Relaxed structures: ZrTi4Fe5

Films of ZrTi4Fe5 with (110) faces were cut to different thicknesses. Each has the bulk's composition, and bare surfaces. The in-plane lattice was held at the bulk's, and all atoms relaxed.

The (110) surface of ZrTi4Fe5 (P4/mmm), 4.2 Å film, spin-polarized, relaxed in r2SCAN (doubtful):
20
Lattice="14.9534 0 0 0 4.2151 0 0 0 15.0895" pbc="T T F"
Zr 0 2.108 6.226
Ti 3.074 2.108 6.331
Ti 6.015 2.108 6.334
Ti 8.938 2.108 6.334
Ti 11.88 2.108 6.331
Fe 1.692 0 6.813
Fe 4.568 0 6.779
Fe 7.477 0 6.783
Fe 10.386 0 6.779
Fe 13.261 0 6.813
Fe 1.692 2.108 8.277
Fe 4.568 2.108 8.311
Fe 7.477 2.108 8.307
Fe 10.386 2.108 8.311
Fe 13.261 2.108 8.277
Ti 3.074 0 8.758
Ti 6.015 0 8.756
Ti 8.938 0 8.756
Ti 11.88 0 8.758
Zr 0 0 8.863

The (110) surface of ZrTi4Fe5 (P4/mmm), 4.2 Å film, spin-polarized, relaxed in PBEsol:
20
Lattice="14.8489 0 0 0 4.179 0 0 0 15.0895" pbc="T T F"
Zr 0 2.089 6.28
Ti 3.089 2.089 6.468
Ti 5.984 2.089 6.49
Ti 8.865 2.089 6.49
Ti 11.76 2.089 6.468
Fe 7.424 0 6.747
Fe 1.608 0 6.817
Fe 4.513 0 6.75
Fe 10.336 0 6.75
Fe 13.241 0 6.817
Fe 1.608 2.089 8.272
Fe 4.513 2.089 8.339
Fe 7.424 2.089 8.342
Fe 10.336 2.089 8.339
Fe 13.241 2.089 8.272
Ti 3.089 0 8.621
Ti 5.984 0 8.599
Ti 8.865 0 8.599
Ti 11.76 0 8.621
Zr 0 0 8.81

The (110) surface of ZrTi4Fe5 (P4/mmm), 6.3 Å film, spin-polarized, relaxed in r2SCAN (doubtful):
30
Lattice="14.9534 0 0 0 4.2151 0 0 0 17.1791" pbc="T T F"
Zr 0 2.108 6.119
Ti 3.069 2.108 6.401
Ti 6.008 2.108 6.405
Ti 8.946 2.108 6.405
Ti 11.885 2.108 6.401
Fe 1.662 0 6.491
Fe 4.555 0 6.494
Fe 7.477 0 6.511
Fe 10.398 0 6.494
Fe 13.291 0 6.491
Zr 0 0 8.59
Ti 3.07 0 8.59
Ti 6.009 0 8.59
Ti 8.944 0 8.59
Ti 11.883 0 8.59
Fe 1.62 2.108 8.59
Fe 4.551 2.108 8.59
Fe 7.477 2.108 8.59
Fe 10.403 2.108 8.59
Fe 13.333 2.108 8.59
Fe 1.662 0 10.688
Fe 4.555 0 10.685
Fe 7.477 0 10.668
Fe 10.398 0 10.685
Fe 13.291 0 10.688
Ti 3.069 2.108 10.778
Ti 6.008 2.108 10.774
Ti 8.946 2.108 10.774
Ti 11.885 2.108 10.778
Zr 0 2.108 11.06

The (110) surface of ZrTi4Fe5 (P4/mmm), 6.3 Å film, spin-polarized, relaxed in PBEsol:
30
Lattice="14.8489 0 0 0 4.179 0 0 0 17.1791" pbc="T T F"
Zr 0 2.089 6.201
Ti 3.028 2.089 6.526
Ti 5.966 2.089 6.52
Ti 8.883 2.089 6.52
Ti 11.82 2.089 6.526
Fe 1.631 0 6.618
Fe 4.503 0 6.647
Fe 10.346 0 6.647
Fe 13.218 0 6.618
Fe 7.424 0 6.668
Zr 0 0 8.59
Ti 3.035 0 8.59
Ti 5.965 0 8.59
Ti 8.884 0 8.59
Ti 11.814 0 8.59
Fe 1.599 2.089 8.59
Fe 4.508 2.089 8.59
Fe 7.424 2.089 8.59
Fe 10.341 2.089 8.59
Fe 13.25 2.089 8.59
Fe 4.503 0 10.532
Fe 7.424 0 10.511
Fe 10.346 0 10.532
Fe 1.631 0 10.561
Fe 13.218 0 10.561
Ti 3.028 2.089 10.653
Ti 5.966 2.089 10.659
Ti 8.883 2.089 10.659
Ti 11.82 2.089 10.653
Zr 0 2.089 10.978

The (110) surface of ZrTi4Fe5 (P4/mmm), 8.4 Å film, relaxed in r2SCAN:
40
Lattice="14.9534 0 0 0 4.2151 0 0 0 19.2686" pbc="T T F"
Zr 0 2.108 6.151
Ti 3.059 2.108 6.524
Ti 6.007 2.108 6.542
Ti 8.946 2.108 6.542
Ti 11.894 2.108 6.524
Fe 1.661 0 6.596
Fe 13.292 0 6.596
Fe 4.543 0 6.693
Fe 7.477 0 6.709
Fe 10.41 0 6.693
Zr 0 0 8.498
Fe 1.613 2.108 8.539
Fe 13.34 2.108 8.539
Ti 3.058 0 8.581
Ti 6.004 0 8.591
Ti 8.95 0 8.591
Ti 11.896 0 8.581
Fe 4.536 2.108 8.587
Fe 7.477 2.108 8.587
Fe 10.418 2.108 8.587
Fe 1.613 0 10.729
Fe 4.536 0 10.682
Fe 7.477 0 10.682
Fe 10.418 0 10.682
Fe 13.34 0 10.729
Ti 3.058 2.108 10.688
Ti 6.004 2.108 10.678
Ti 8.95 2.108 10.678
Ti 11.896 2.108 10.688
Zr 0 2.108 10.77
Fe 4.543 2.108 12.575
Fe 7.477 2.108 12.559
Fe 10.41 2.108 12.575
Ti 3.059 0 12.745
Ti 6.007 0 12.727
Ti 8.946 0 12.727
Ti 11.894 0 12.745
Fe 1.661 2.108 12.672
Fe 13.292 2.108 12.672
Zr 0 0 13.118

The (110) surface of ZrTi4Fe5 (P4/mmm), 8.4 Å film, relaxed in PBEsol:
40
Lattice="14.8489 0 0 0 4.179 0 0 0 19.2686" pbc="T T F"
Zr 0 2.089 6.184
Ti 3.043 2.089 6.546
Ti 11.806 2.089 6.546
Fe 1.65 0 6.62
Fe 13.199 0 6.62
Ti 5.968 2.089 6.566
Ti 8.881 2.089 6.566
Fe 4.51 0 6.714
Fe 7.424 0 6.728
Fe 10.339 0 6.714
Zr 0 0 8.507
Fe 1.603 2.089 8.543
Fe 13.246 2.089 8.543
Ti 3.036 0 8.588
Ti 5.962 0 8.599
Ti 8.887 0 8.599
Ti 11.813 0 8.588
Fe 4.505 2.089 8.592
Fe 7.424 2.089 8.594
Fe 10.344 2.089 8.592
Fe 1.603 0 10.725
Fe 4.505 0 10.676
Fe 7.424 0 10.674
Fe 10.344 0 10.676
Fe 13.246 0 10.725
Ti 3.036 2.089 10.681
Ti 5.962 2.089 10.67
Ti 8.887 2.089 10.67
Ti 11.813 2.089 10.681
Zr 0 2.089 10.761
Fe 7.424 2.089 12.541
Fe 1.65 2.089 12.649
Fe 4.51 2.089 12.555
Fe 10.339 2.089 12.555
Fe 13.199 2.089 12.649
Ti 3.043 0 12.722
Ti 5.968 0 12.703
Ti 8.881 0 12.703
Ti 11.806 0 12.722
Zr 0 0 13.084
